Relaxed structures: AgCu2BiF8

One point defect at a time was put into AgCu2BiF8: F vacancy (site 1 of 2); Cu vacancy (site 1 of 2); Ag-on-Cu antisite (site 2 of 2). The perfect cell has 24 atoms. Its lattice was held, and the atoms relaxed.

AgCu2BiF8 (I-4), spin-polarized, relaxed in r2SCAN:
{"group": "I-4", "cell": {"a": 5.608, "c": 10.281}, "sites": [["Ag", "2a", 0, 0, 0], ["Bi", "2c", 0, 0.5, 0.25], ["Cu", "2b", 0, 0, 0.5], ["Cu", "2d", 0, 0.5, 0.75], ["F", "8g", 0.1211, 0.2981, 0.4454], ["F", "8g", 0.1545, 0.7868, 0.7971]]}

AgCu2BiF8 (I-4), spin-polarized, relaxed in PBEsol:
{"group": "I-4", "cell": {"a": 5.568, "c": 10.378}, "sites": [["Ag", "2b", 0, 0, 0.5], ["Bi", "2d", 0, 0.5, 0.75], ["Cu", "2a", 0, 0, 0], ["Cu", "2c", 0, 0.5, 0.25], ["F", "8g", 0.129, 0.2977, 0.9429], ["F", "8g", 0.154, 0.7885, 0.3006]]}

AgCu2BiF8 (I-4), spin-polarized, relaxed in r2SCAN+D3(BJ):
{"group": "I-4", "cell": {"a": 5.608, "c": 10.092}, "sites": [["Ag", "2b", 0, 0, 0.5], ["Bi", "2d", 0, 0.5, 0.75], ["Cu", "2a", 0, 0, 0], ["Cu", "2c", 0, 0.5, 0.25], ["F", "8g", 0.1185, 0.3009, 0.9495], ["F", "8g", 0.1506, 0.7905, 0.2938]]}

A neutral F vacancy (site 1 of 2) in AgCu2BiF8 (I-4), 24-atom cell, spin-polarized, relaxed in r2SCAN:
23
Lattice="-2.804 2.804 5.1405 2.804 -2.804 5.1405 5.6081 5.6081 0" pbc="T T T"
Ag 5.565 5.516 0.078
F 6.492 4.467 2.063
Cu 5.605 2.821 2.554
F 3.895 3.644 2.851
Cu -0.106 2.594 3.044
F 1.547 1.679 3.115
F 4.648 6.538 4.043
F 3.817 0.44 4.667
F 1.882 5.308 4.722
Ag 2.758 2.774 4.967
Cu 5.637 0.036 5.14
Cu 5.634 5.537 5.446
F 6.016 1.865 5.571
F -0.351 3.843 5.695
F 4.509 4.034 5.76
F 0.958 1.541 5.89
F 1.378 -1.173 6.432
F 2.035 3.882 7.32
F 3.712 1.467 7.482
Bi 0.168 2.761 7.646
Bi 5.473 2.822 7.611
F 4.451 4.823 8.252
F 1.121 0.801 8.469

A neutral F vacancy (site 1 of 2) in AgCu2BiF8 (I-4), 24-atom cell, spin-polarized, relaxed in PBEsol:
23
Lattice="-2.7838 2.7838 5.189 2.7838 -2.7838 5.189 5.5676 5.5676 0" pbc="T T T"
Ag 5.549 5.499 0.07
F 6.43 4.467 2.114
Cu 5.566 2.812 2.607
F 3.865 3.608 2.966
Cu -0.117 2.58 3.069
F 1.531 1.674 3.208
F 4.589 6.476 4.098
F 3.817 0.531 4.644
F 1.856 5.154 4.682
Ag 2.736 2.75 5.052
Cu 5.587 5.494 5.517
F 6.123 1.808 5.682
F -0.476 3.837 5.79
F 4.518 3.957 5.785
F 0.921 1.548 5.938
F 1.376 -1.142 6.517
F 2.011 3.888 7.301
F 3.682 1.429 7.475
Bi 0.149 2.774 7.71
Bi 5.451 2.771 7.686
F 4.42 4.769 8.325
F 1.102 0.819 8.555
Cu 2.819 2.809 10.34

A neutral F vacancy (site 1 of 2) in AgCu2BiF8 (I-4), 24-atom cell, spin-polarized, relaxed in r2SCAN+D3(BJ):
23
Lattice="-2.8042 2.8042 5.0459 2.8042 -2.8042 5.0459 5.6083 5.6083 0" pbc="T T T"
Cu 2.835 2.849 0.027
Ag 5.552 5.481 0.103
F 6.481 4.487 2.074
F 3.879 3.631 2.733
F 1.554 1.682 3.013
Cu -0.1 2.603 2.99
F 4.642 6.545 3.939
F 3.792 0.377 4.649
F 1.908 5.396 4.708
Ag 2.752 2.775 4.852
Cu 5.637 5.529 5.313
F 5.93 1.895 5.402
F -0.255 3.828 5.543
F 4.48 4.047 5.633
F 0.981 1.52 5.771
F 1.368 -1.201 6.285
F 2.066 3.857 7.25
F 3.697 1.485 7.401
Bi 0.185 2.743 7.522
Bi 5.467 2.845 7.469
Cu 2.802 5.623 7.549
F 4.476 4.851 8.085
F 1.109 0.783 8.322

A neutral Cu vacancy (site 1 of 2) in AgCu2BiF8 (I-4), 24-atom cell, spin-polarized, relaxed in r2SCAN:
23
Lattice="-2.804 2.804 5.1405 2.804 -2.804 5.1405 5.6081 5.6081 0" pbc="T T T"
Cu 2.804 2.804 0.013
F -0.839 1.101 2.028
F 6.447 4.507 2.028
Bi 2.76 -0.028 2.564
Cu 0.014 2.707 2.571
Cu 5.594 2.901 2.571
Bi 2.848 5.636 2.564
F 1.652 1.92 3.063
F 3.956 3.688 3.063
F 1.921 -0.986 4.5
F 3.687 6.594 4.5
F 3.957 0.808 4.683
F 1.651 4.8 4.683
Ag 2.804 2.804 5.432
F 6.465 1.626 5.657
F 0.947 1.997 5.73
F 4.661 3.611 5.73
F -0.857 3.982 5.657
F 3.644 1.558 7.339
F 1.965 4.05 7.339
F 1.201 0.793 8.11
F 4.407 4.815 8.11
Ag 0 0 10.014

A neutral Cu vacancy (site 1 of 2) in AgCu2BiF8 (I-4), 24-atom cell, spin-polarized, relaxed in r2SCAN+D3(BJ) (doubtful):
23
Lattice="-2.8042 2.8042 5.0459 2.8042 -2.8042 5.0459 5.6083 5.6083 0" pbc="T T T"
F -0.818 1.096 1.999
F 6.426 4.512 1.999
Bi 2.753 -0.029 2.517
Cu 0.014 2.714 2.531
Cu 5.594 2.894 2.531
Bi 2.855 5.638 2.517
F 1.668 1.944 2.992
F 3.94 3.664 2.992
F 1.899 -0.994 4.436
F 3.709 6.603 4.436
F 3.934 0.78 4.622
F 1.674 4.828 4.622
Ag 2.804 2.804 5.319
F 6.443 1.639 5.534
F -0.835 3.969 5.534
F 0.944 1.998 5.594
F 4.664 3.61 5.594
F 3.626 1.583 7.236
F 1.982 4.025 7.236
F 1.186 0.788 7.94
F 4.422 4.821 7.94
Ag 0 0 9.843
Cu 2.804 2.804 10.09

A neutral Ag-on-Cu antisite (site 2 of 2) in AgCu2BiF8 (I-4), 24-atom cell, spin-polarized, relaxed in r2SCAN:
24
Lattice="-2.804 2.804 5.1405 2.804 -2.804 5.1405 5.6081 5.6081 0" pbc="T T T"
F -0.806 1.007 1.997
Bi 2.804 0 2.571
Cu 5.608 2.804 2.578
Bi 2.804 5.608 2.575
F 1.947 2.054 3.048
Ag 0 2.804 3.047
F 4.112 3.792 3.142
F 1.628 -0.623 4.497
F 3.98 0.623 4.497
F 1.666 4.829 4.532
F 3.942 6.387 4.532
Cu -0.005 0.071 5.178
Ag 2.923 2.805 5.177
Ag 8.293 2.803 5.177
Cu 0.005 5.537 5.178
F 0.742 1.738 5.568
F -0.742 3.87 5.568
F 6.257 1.595 5.741
F 4.959 4.013 5.741
F 3.61 1.797 7.138
F 1.831 4.103 7.141
F 3.777 7.113 7.141
F 0.857 0.75 8.188
F 4.3 4.62 8.283

A neutral Ag-on-Cu antisite (site 2 of 2) in AgCu2BiF8 (I-4), 24-atom cell, spin-polarized, relaxed in PBEsol:
24
Lattice="-2.7838 2.7838 5.189 2.7838 -2.7838 5.189 5.5676 5.5676 0" pbc="T T T"
F -0.843 1.048 1.956
Bi 2.784 0 2.601
Cu 5.568 2.784 2.615
Ag 0 2.784 3.114
F 1.916 2.008 3.151
F 4.044 3.739 3.154
F 1.617 -0.656 4.531
F 3.951 0.656 4.531
F 1.65 4.764 4.55
F 3.917 6.371 4.55
Cu -0.005 0.06 5.199
Ag 2.875 2.799 5.25
Ag 8.26 2.768 5.25
Cu 0.005 5.507 5.199
F 0.755 1.712 5.676
F -0.755 3.856 5.676
F 6.264 1.6 5.768
F 4.871 3.968 5.768
F 3.627 1.736 7.145
F 1.855 4.035 7.209
F 3.713 7.101 7.209
Bi 5.568 2.784 7.751
F 0.868 0.776 8.34
F 4.307 4.612 8.343

A neutral Ag-on-Cu antisite (site 2 of 2) in AgCu2BiF8 (I-4), 24-atom cell, spin-polarized, relaxed in r2SCAN+D3(BJ) (doubtful):
24
Lattice="-2.8042 2.8042 5.0459 2.8042 -2.8042 5.0459 5.6083 5.6083 0" pbc="T T T"
F -0.772 0.965 2.012
F 6.559 4.335 2
Bi 2.804 5.608 2.535
F 1.956 2.075 2.938
Ag 0 2.804 2.934
F 4.097 3.775 3.068
F 1.658 -0.618 4.466
F 3.951 0.618 4.466
F 1.682 4.856 4.502
F 3.927 6.361 4.502
Cu 0.003 0.067 5.064
Ag 2.924 2.81 5.07
Ag 8.293 2.799 5.07
Cu -0.003 5.541 5.064
F 0.734 1.75 5.428
F -0.734 3.858 5.428
F 6.231 1.61 5.613
F 4.986 3.998 5.613
F 1.854 4.077 7.046
F 3.576 1.839 7.057
Bi 0 2.804 7.559
Cu 2.804 5.608 7.568
F 0.848 0.729 7.984
F 4.316 4.638 8.114
